Relaxed structures: NaTaSO2

Biaxial strain was applied to NaTaSO2 in the (110) plane. Positive strain is tensile. Indices refer to the conventional cell of the ordered crystal (P4/mmm). The atoms and the rest of the lattice relaxed, so that the only stress is the imposed one.

NaTaSO2 (P4/mmm), -2% biaxial strain in the (110) plane, relaxed in LDA (VASP):
{"group": "Cmmm", "cell": {"a": 5.402, "b": 5.588, "c": 4.815}, "sites": [["Na", "2a", 0, 0, 0], ["O", "4f", 0.25, 0.25, 0.5], ["S", "2b", 0, 0.5, 0], ["Ta", "2c", 0, 0.5, 0.5]]}

NaTaSO2 (P4/mmm), -1% biaxial strain in the (110) plane, relaxed in LDA (VASP):
{"group": "Cmmm", "cell": {"a": 5.457, "b": 5.55, "c": 4.864}, "sites": [["Na", "2a", 0, 0, 0], ["O", "4f", 0.25, 0.25, 0.5], ["S", "2b", 0, 0.5, 0], ["Ta", "2c", 0, 0.5, 0.5]]}

NaTaSO2 (P4/mmm), +1% biaxial strain in the (110) plane, relaxed in LDA (VASP):
{"group": "Cmmm", "cell": {"a": 5.476, "b": 5.567, "c": 4.963}, "sites": [["Na", "2a", 0, 0, 0], ["O", "4f", 0.25, 0.25, 0.5], ["S", "2b", 0, 0.5, 0], ["Ta", "2c", 0, 0.5, 0.5]]}

NaTaSO2 (P4/mmm), +2% biaxial strain in the (110) plane, relaxed in LDA (VASP):
{"group": "Cmmm", "cell": {"a": 5.44, "b": 5.622, "c": 5.012}, "sites": [["Na", "2a", 0, 0, 0], ["O", "4f", 0.25, 0.25, 0.5], ["S", "2b", 0, 0.5, 0], ["Ta", "2c", 0, 0.5, 0.5]]}

NaTaSO2 (P4/mmm), +2% biaxial strain in the (110) plane, other dimensions held, relaxed in LDA (VASP):
{"group": "Cmmm", "cell": {"a": 5.512, "b": 5.622, "c": 5.012}, "sites": [["Na", "2a", 0, 0, 0], ["O", "4f", 0.25, 0.25, 0.5], ["S", "2b", 0, 0.5, 0], ["Ta", "2c", 0, 0.5, 0.5]]}
